Relaxed structures: MgBi2O6

A uniaxial stress strained MgBi2O6 along [001]. Positive strain is tensile. The atoms and the rest of the lattice relaxed, so that the only stress is the imposed one.

MgBi2O6 (P42/mnm), relaxed in N12 (VASP):
{"group": "P4_2/mnm", "cell": {"a": 4.833, "c": 9.755}, "sites": [["Bi", "4e", 0, 0, 0.333], ["Mg", "2a", 0, 0, 0], ["O", "4f", 0.1972, 0.8028, 0.5], ["O", "8j", 0.1916, 0.8084, 0.1648]]}

MgBi2O6 (P42/mnm), relaxed in AM05 (VASP):
{"group": "P4_2/mnm", "cell": {"a": 4.865, "c": 9.807}, "sites": [["Bi", "4e", 0, 0, 0.333], ["Mg", "2a", 0, 0, 0], ["O", "4f", 0.1967, 0.8033, 0.5], ["O", "8j", 0.1918, 0.8082, 0.1651]]}

MgBi2O6 (P42/mnm), +1% uniaxial strain along [001], relaxed in r2SCAN (our DFT code):
{"group": "P4_2/mnm", "cell": {"a": 4.826, "c": 9.859}, "sites": [["Bi", "4e", 0, 0, 0.3336], ["Mg", "2a", 0, 0, 0], ["O", "4f", 0.1965, 0.8035, 0.5], ["O", "8j", 0.1921, 0.8079, 0.1661]]}

MgBi2O6 (P42/mnm), +1% uniaxial strain along [001], relaxed in PBEsol (our DFT code):
{"group": "P4_2/mnm", "cell": {"a": 4.833, "c": 9.905}, "sites": [["Bi", "4e", 0, 0, 0.3337], ["Mg", "2a", 0, 0, 0], ["O", "4f", 0.1969, 0.8031, 0.5], ["O", "8j", 0.1913, 0.8087, 0.1655]]}

MgBi2O6 (P42/mnm), +1% uniaxial strain along [001], relaxed in N12 (VASP):
{"group": "P4_2/mnm", "cell": {"a": 4.816, "c": 9.853}, "sites": [["Bi", "4e", 0, 0, 0.3336], ["Mg", "2a", 0, 0, 0], ["O", "4f", 0.1973, 0.8027, 0.5], ["O", "8j", 0.1911, 0.8088, 0.1652]]}

MgBi2O6 (P42/mnm), +1% uniaxial strain along [001], relaxed in AM05 (VASP):
{"group": "P4_2/mnm", "cell": {"a": 4.847, "c": 9.905}, "sites": [["Bi", "4e", 0, 0, 0.3336], ["Mg", "2a", 0, 0, 0], ["O", "4f", 0.1967, 0.8033, 0.5], ["O", "8j", 0.1914, 0.8086, 0.1656]]}

MgBi2O6 (P42/mnm), +2% uniaxial strain along [001], relaxed in r2SCAN (our DFT code):
{"group": "P4_2/mnm", "cell": {"a": 4.811, "c": 9.957}, "sites": [["Bi", "4e", 0, 0, 0.3341], ["Mg", "2a", 0, 0, 0], ["O", "4f", 0.1965, 0.8035, 0.5], ["O", "8j", 0.1918, 0.8082, 0.1665]]}

MgBi2O6 (P42/mnm), +2% uniaxial strain along [001], relaxed in PBEsol (our DFT code):
{"group": "P4_2/mnm", "cell": {"a": 4.816, "c": 10.003}, "sites": [["Bi", "4e", 0, 0, 0.3343], ["Mg", "2a", 0, 0, 0], ["O", "4f", 0.197, 0.803, 0.5], ["O", "8j", 0.1909, 0.8091, 0.166]]}

MgBi2O6 (P42/mnm), +2% uniaxial strain along [001], relaxed in N12 (VASP):
{"group": "P4_2/mnm", "cell": {"a": 4.799, "c": 9.95}, "sites": [["Bi", "4e", 0, 0, 0.3341], ["Mg", "2a", 0, 0, 0], ["O", "4f", 0.1973, 0.8027, 0.5], ["O", "8j", 0.1907, 0.8093, 0.1657]]}

MgBi2O6 (P42/mnm), +2% uniaxial strain along [001], relaxed in AM05 (VASP):
{"group": "P4_2/mnm", "cell": {"a": 4.83, "c": 10.003}, "sites": [["Bi", "4e", 0, 0, 0.3341], ["Mg", "2a", 0, 0, 0], ["O", "4f", 0.1967, 0.8033, 0.5], ["O", "8j", 0.1909, 0.8091, 0.166]]}

MgBi2O6 (P42/mnm), +3% uniaxial strain along [001], relaxed in r2SCAN (our DFT code):
{"group": "P4_2/mnm", "cell": {"a": 4.795, "c": 10.054}, "sites": [["Bi", "4e", 0, 0, 0.3347], ["Mg", "2a", 0, 0, 0], ["O", "4f", 0.1966, 0.8034, 0.5], ["O", "8j", 0.1914, 0.8086, 0.1669]]}

MgBi2O6 (P42/mnm), +3% uniaxial strain along [001], relaxed in PBEsol (our DFT code):
{"group": "P4_2/mnm", "cell": {"a": 4.799, "c": 10.101}, "sites": [["Bi", "4e", 0, 0, 0.3348], ["Mg", "2a", 0, 0, 0], ["O", "4f", 0.197, 0.803, 0.5], ["O", "8j", 0.1904, 0.8096, 0.1664]]}

MgBi2O6 (P42/mnm), +3% uniaxial strain along [001], relaxed in N12 (VASP):
{"group": "P4_2/mnm", "cell": {"a": 4.782, "c": 10.048}, "sites": [["Bi", "4e", 0, 0, 0.3347], ["Mg", "2a", 0, 0, 0], ["O", "4f", 0.1974, 0.8026, 0.5], ["O", "8j", 0.1903, 0.8097, 0.1661]]}

MgBi2O6 (P42/mnm), +3% uniaxial strain along [001], relaxed in AM05 (VASP):
{"group": "P4_2/mnm", "cell": {"a": 4.813, "c": 10.101}, "sites": [["Bi", "4e", 0, 0, 0.3347], ["Mg", "2a", 0, 0, 0], ["O", "4f", 0.1967, 0.8033, 0.5], ["O", "8j", 0.1905, 0.8095, 0.1664]]}

MgBi2O6 (P42/mnm), +3% uniaxial strain along [001], other dimensions held, relaxed in r2SCAN (our DFT code):
{"group": "P4_2/mnm", "cell": {"a": 4.843, "c": 10.054}, "sites": [["Bi", "4e", 0, 0, 0.3342], ["Mg", "2a", 0, 0, 0], ["O", "4f", 0.1955, 0.8045, 0.5], ["O", "8j", 0.1918, 0.8082, 0.1671]]}

MgBi2O6 (P42/mnm), +3% uniaxial strain along [001], other dimensions held, relaxed in PBEsol (our DFT code):
{"group": "P4_2/mnm", "cell": {"a": 4.851, "c": 10.101}, "sites": [["Bi", "4e", 0, 0, 0.3343], ["Mg", "2a", 0, 0, 0], ["O", "4f", 0.1958, 0.8042, 0.5], ["O", "8j", 0.1909, 0.8091, 0.1667]]}

MgBi2O6 (P42/mnm), +3% uniaxial strain along [001], other dimensions held, relaxed in N12 (VASP):
{"group": "P4_2/mnm", "cell": {"a": 4.833, "c": 10.048}, "sites": [["Bi", "4e", 0, 0, 0.3341], ["Mg", "2a", 0, 0, 0], ["O", "4f", 0.1963, 0.8037, 0.5], ["O", "8j", 0.1907, 0.8093, 0.1663]]}

MgBi2O6 (P42/mnm), +3% uniaxial strain along [001], other dimensions held, relaxed in AM05 (VASP):
{"group": "P4_2/mnm", "cell": {"a": 4.865, "c": 10.101}, "sites": [["Bi", "4e", 0, 0, 0.3341], ["Mg", "2a", 0, 0, 0], ["O", "4f", 0.1956, 0.8044, 0.5], ["O", "8j", 0.1909, 0.8091, 0.1667]]}
